Crystal record: SrCdAsF (P4/nmm)

SrCdAsF was built from SrCdSbF (P4/nmm; itself made from BaCdSbF by substitution) by replacing Sb by As.

The geometry is from PBEsol (GPAW, 600 eV cutoff) under symmetry constraints. Single-point runs followed with the hybrid HSE06@PBE (GPAW) and all-electron PBE (FLEUR). Values from the machine-learned potential SevenNet-l3i5 follow a separate relaxation.

Computing times, on virtual CPUs of a shared server
Method | k-points | One run
PBEsol (GPAW) | 6×6×3 | 3.2 min on 2 CPUs
PBE (FLEUR) | 6×6×3 | not given
HSE06@PBE (GPAW) | 3×3×2 | 1.9 min on 2 CPUs
SevenNet-l3i5 | n/a | under 1 s on 1 CPU
One run is the wall time to compute the 8-atom cell from scratch, at fixed geometry with those k-points, plus any analysis of its bands, orbitals and charges, which differs between methods.

Tetragonal, P4/nmm (No. 129, origin choice 1), with a = 4.254 Å, c = 9.062 Å
F 2b (0, 0, 1/2)
Sr 2c (1/2, 0, 0.356)
Cd 2a (0, 0, 0)
As 2c (0, 1/2, 0.192)

Sr has 4 F at 2.50 Å.

Property | Method and value
Band gap (eV) | PBEsol gives 0.91, HSE06@PBE gives 1.73, PBE gives 1.03
Formation energy (eV/atom) | PBEsol gives −1.843, SevenNet-l3i5 gives −1.866
Volume per atom (Å³) | PBEsol gives 20.50, SevenNet-l3i5 gives 21.90
Bulk modulus (GPa) | SevenNet-l3i5 gives 44
Harmonic-mean electron mass (m_e) | PBEsol gives 0.160

In PBEsol the gap is direct; the valence edge is mainly As p; the conduction edge is mainly As s and As p.

At 0 K, SevenNet-l3i5 finds no imaginary vibration in a supercell of 32 atoms.